Relaxed structures: Fe2Ni

Biaxial strain was applied to Fe2Ni in the (0001) plane. Positive strain is tensile. Indices refer to the conventional cell of the ordered crystal (P-3m1). On the cubic axes of the simpler crystal in which Fe and Ni aren't told apart, (0001) is of the type {111}. The atoms and the rest of the lattice relaxed, so that the only stress is the imposed one.

Fe2Ni (P-3m1), -1.2% biaxial strain in the (0001) plane, spin-polarized, relaxed in PBE (VASP):
{"group": "P-3m1", "cell": {"a": 3.98, "c": 2.476}, "sites": [["Fe", "2d", "1/3", "2/3", 0.846], ["Ni", "1b", 0, 0, 0.5]]}

Fe2Ni (P-3m1), -2.4% biaxial strain in the (0001) plane, spin-polarized, relaxed in PBE (VASP):
{"group": "P-3m1", "cell": {"a": 3.932, "c": 2.492}, "sites": [["Fe", "2d", "1/3", "2/3", 0.8473], ["Ni", "1b", 0, 0, 0.5]]}

Fe2Ni (P-3m1), -3.6% biaxial strain in the (0001) plane, spin-polarized, relaxed in PBE (VASP):
{"group": "P-3m1", "cell": {"a": 3.883, "c": 2.511}, "sites": [["Fe", "2d", "1/3", "2/3", 0.8486], ["Ni", "1b", 0, 0, 0.5]]}

Fe2Ni (P-3m1), -3.6% biaxial strain in the (0001) plane, other dimensions held, spin-polarized, relaxed in PBE (VASP):
{"group": "P-3m1", "cell": {"a": 3.883, "c": 2.461}, "sites": [["Fe", "2d", "1/3", "2/3", 0.8515], ["Ni", "1b", 0, 0, 0.5]]}
